Relaxed structures: WSnO4

Biaxial strain was applied to WSnO4 in the (100) plane. Positive strain is tensile. The atoms and the rest of the lattice relaxed, so that the only stress is the imposed one.

WSnO4 (Pnna), -1% biaxial strain in the (100) plane, relaxed in PBEsol (VASP):
{"group": "Pnna", "cell": {"a": 5.613, "b": 11.629, "c": 4.931}, "sites": [["O", "8e", 0.0921, 0.6034, 0.9035], ["O", "8e", 0.1356, 0.2012, 0.0024], ["Sn", "4c", 0.25, 0, 0.2742], ["W", "4d", 0.1485, 0.75, 0.75]]}

WSnO4 (Pnna), +1% biaxial strain in the (100) plane, relaxed in PBEsol (VASP):
{"group": "Pnna", "cell": {"a": 5.548, "b": 11.864, "c": 5.031}, "sites": [["O", "8e", 0.0949, 0.6044, 0.8985], ["O", "8e", 0.1367, 0.204, 0.0018], ["Sn", "4c", 0.25, 0, 0.2837], ["W", "4d", 0.1466, 0.75, 0.75]]}

WSnO4 (Pnna), +2% biaxial strain in the (100) plane, relaxed in PBEsol (VASP):
{"group": "Pnna", "cell": {"a": 5.519, "b": 11.981, "c": 5.08}, "sites": [["O", "8e", 0.0966, 0.605, 0.8959], ["O", "8e", 0.1366, 0.2055, 0.0014], ["Sn", "4c", 0.25, 0, 0.2884], ["W", "4d", 0.1463, 0.75, 0.75]]}

WSnO4 (Pnna), +2% biaxial strain in the (100) plane, other dimensions held, relaxed in PBEsol (VASP):
{"group": "Pnna", "cell": {"a": 5.579, "b": 11.981, "c": 5.08}, "sites": [["O", "8e", 0.0953, 0.605, 0.8949], ["O", "8e", 0.1375, 0.2062, 0.001], ["Sn", "4c", 0.25, 0, 0.291], ["W", "4d", 0.1479, 0.75, 0.75]]}
